W2RuCo5 (Amm2)

The starting structure is that of WCo3 (P6_3/mmc), with 1/6 of the Co replaced by Ru in one ordered arrangement.

VASP relaxed the cell in r2SCAN, with PBE PAW potentials (Co, Ru_pv, W_sv), a 450 eV cutoff, Gaussian smearing of 0.1 eV. A copy was also relaxed with PBEsol (VASP) and the machine-learned potential PET-OMat-S.

Computing times, on virtual CPUs of a shared Intel Xeon server
Method | k-points | One run
r2SCAN (VASP) | 10×9×9 | 3.4 min on 6 CPUs
PBEsol (VASP) | 10×9×9 | 2.6 min on 2 CPUs
r2SCAN+rVV10 (VASP) | 10×9×9 | 5.4 min on 4 CPUs
PET-OMat-S | n/a | under 1 s on 1 CPU
One run is the wall time to compute the 8-atom cell from scratch, at fixed geometry with those k-points, plus any analysis of its bands, orbitals and charges, which differs between methods.

The properties listed below are for a state with no moment on Co. The density of states is a broadened average over interpolated bands, and can be 20% or more from the value at the Fermi level itself. The k-mesh alone can make changes of about 3% in the density of states, so its trend here is hardly resolved. A review of the runs doubts the formation energy from r2SCAN (VASP) and r2SCAN+rVV10 (VASP), as a missing or small moment may come from starting with too little spin, or none.

data_W2RuCo5
_symmetry_space_group_name_H-M 'Amm2'
_symmetry_Int_Tables_number 38
_cell_length_a 4.11
_cell_length_b 5.144
_cell_length_c 8.912
_cell_angle_alpha 90
_cell_angle_beta 90
_cell_angle_gamma 90
loop_
_atom_site_label
_atom_site_fract_x
_atom_site_fract_y
_atom_site_fract_z
Co1 0.5 0.2483 0.0787
Co2 0 0.2577 0.4184
Co3 0.5 0 0.8386
Ru1 0 0 0.1603
W1 0.5 0 0.3386
W2 0 0 0.6684

Property | r2SCAN | PBEsol | PET-OMat-S
Formation energy (eV/atom) | 0.104 | −0.103 | −0.074
Volume per atom (Å³) | 11.78 | 11.64 | 12.06
Bulk modulus (GPa) | n/a | n/a | 257
Density of states at E_F (states/eV per atom) | 0.85 | 0.89 | n/a

It has no band gap in r2SCAN, and the states at the Fermi level are mainly Co d.

At 0 K, PET-OMat-S finds no imaginary vibration in a supercell of 64 atoms. In r2SCAN it is unstable against its elements.